V3Ni5B2 (P4/mbm)

The starting structure is that of Ta3Ru5B2 (P4/mbm), with Ta replaced by V, and Ru replaced by Ni.

VASP relaxed the atoms and the lattice in PBE, with PBE PAW potentials (B, V_pv, Ni_pv), a 520 eV cutoff, Gaussian smearing of 0.1 eV and 3×3×8 k-points along the computed cell's own vectors. The spins are collinear and spin–orbit coupling is left out, so no moment has an orbital part. An atom's moment is the part within a sphere round it, so the atoms' moments needn't add up to the cell's. In a test, such moments on V to Ni lay typically 0.2 to 0.4 μB from measured ordered moments. In a test, a search of spin orders like the one below ended with antiparallel spins for three in four known antiferromagnets, and with parallel ones for seven in eight ferromagnets.

Computing times, on virtual CPUs of a shared Intel Xeon server
Method | k-points | Work | Runs | Total CPU time
PBE (VASP) | 3×3×8 | 1 cell of 20 atoms, relaxed | 5 | 2.2 h
A total includes any relaxation, mostly from another method's geometry, and further runs for band edges, spin states, other properties or references, whose cells and meshes can differ.

A machine-learned potential finds that the relaxed structure, once disturbed, distorts and gains about 65 meV per atom or more. The PBE formation energy is against the pure elements, each relaxed by the same method, and has no fitted corrections. In a test on known compounds, such values lay typically 0.05 eV per atom from measured enthalpies, and over 0.18 in one case of ten. It doesn't show whether the crystal is stable against other compounds.

The crystal is tetragonal, P4/mbm (No. 127), with a = 8.155 Å, c = 3.167 Å. These and the sites are of the conventional cell, and the computed one has 20 atoms.

Element | Site | Position | Spin moment in PBE (μB)
B | 4g | 0.3782, 0.1218, 0 | −0.01
V | 4g | 0.1746, 0.3254, 0 | 1.15
V | 2a | 0, 0, 0 | −0.04
Ni | 8j | 0.2132, 0.0685, 1/2 | 0.23
Ni | 2c | 0, 1/2, 1/2 | 0.21

Net spin moment of the 20-atom cell: PBE gives 7.22 μB
Formation energy: PBE gives −0.208 eV/atom
Volume: PBE gives 10.53 Å³ per atom

In PBE the state given has parallel spins, and no gap or one of under 0.1 eV. Its spins started with sizes of 2.5 μB on V and 1.5 μB on Ni. The crystal was first relaxed from a start with parallel spins, and two other patterns of signs were then tried at that geometry. The first state is the one given. The nearest other had antiparallel spins that cancel, and lay 8 meV per atom of V above it. So small a difference leaves the true order open. The relaxation kept the symmetry of the atoms and their starting spins. Any distortions of under 0.02 Å were then averaged out.